Relaxed structures: ZrTiTe4

The amount of Nb in a sheet of ZrTiTe4 was varied, by putting it in place of one Zr atom in cells of 36 and 24 atoms. In each cell the atoms and the in-plane lattice relaxed.

A sheet of ZrTiTe4, relaxed in PBEsol (Quantum ESPRESSO):
6
Lattice="3.7759 0 0 0 6.562 0 0 0 16.6" pbc="T T F"
Te 0 4.452 6.494
Te 1.888 1.026 6.551
Ti 0 0 8.3
Zr 1.888 3.281 8.3
Te 1.888 5.536 10.049
Te 0 2.11 10.106

Nb substituting for Zr in a sheet of ZrTiTe4, 16.7% Nb, relaxed in PBEsol (Quantum ESPRESSO):
36
Lattice="11.2541 6.5079 0 -11.2541 6.5079 0 0 0 16.6" pbc="T T F"
Te -7.505 4.423 6.483
Te -3.739 4.406 6.483
Te 0.051 4.384 6.504
Te 3.7 4.384 6.504
Te 7.49 4.406 6.483
Te -5.633 7.527 6.535
Te -1.864 7.513 6.542
Te 1.876 7.511 6.539
Te 5.615 7.513 6.542
Te 9.384 7.527 6.535
Te 0.002 10.931 6.483
Te -9.378 7.585 6.558
Ti 0.012 0.022 8.297
Zr -5.625 3.254 8.3
Zr -1.85 3.254 8.3
Nb 1.876 3.254 8.3
Zr 5.602 3.254 8.3
Ti -7.515 6.53 8.297
Ti -3.751 6.508 8.3
Ti 0.012 6.486 8.303
Ti 3.739 6.486 8.303
Ti 7.503 6.508 8.3
Zr -1.877 9.762 8.3
Zr 1.876 9.762 8.3
Te 1.876 5.431 10.042
Te 0.051 2.124 10.096
Te -9.378 5.505 10.061
Te -5.639 5.503 10.058
Te -1.87 5.489 10.065
Te 5.621 5.489 10.065
Te 9.39 5.503 10.058
Te -7.554 8.632 10.096
Te -3.764 8.61 10.117
Te 0.002 8.593 10.117
Te 3.75 8.593 10.117
Te 7.515 8.61 10.117

Nb substituting for Zr in a sheet of ZrTiTe4, 25% Nb, relaxed in PBEsol (Quantum ESPRESSO):
24
Lattice="7.5183 6.4397 0 -7.5183 6.4397 0 0 0 16.6" pbc="T T F"
Te 0.044 4.326 6.503
Te 3.715 4.326 6.503
Te -3.754 4.357 6.472
Te -1.874 7.431 6.529
Te 1.88 7.422 6.532
Te 5.633 7.431 6.529
Te -0.006 10.797 6.472
Te -5.639 7.489 6.554
Ti 0.01 0.017 8.297
Zr -1.869 3.22 8.3
Nb 1.88 3.22 8.3
Ti 0.01 6.423 8.303
Ti 3.749 6.423 8.303
Ti -3.769 6.456 8.297
Zr -1.89 9.659 8.3
Zr 1.88 9.659 8.3
Te 1.88 5.39 10.046
Te 0.044 2.113 10.097
Te -1.886 5.448 10.071
Te 5.645 5.448 10.071
Te -5.639 5.458 10.068
Te -0.006 8.522 10.128
Te 3.765 8.522 10.128
Te -3.803 8.553 10.097
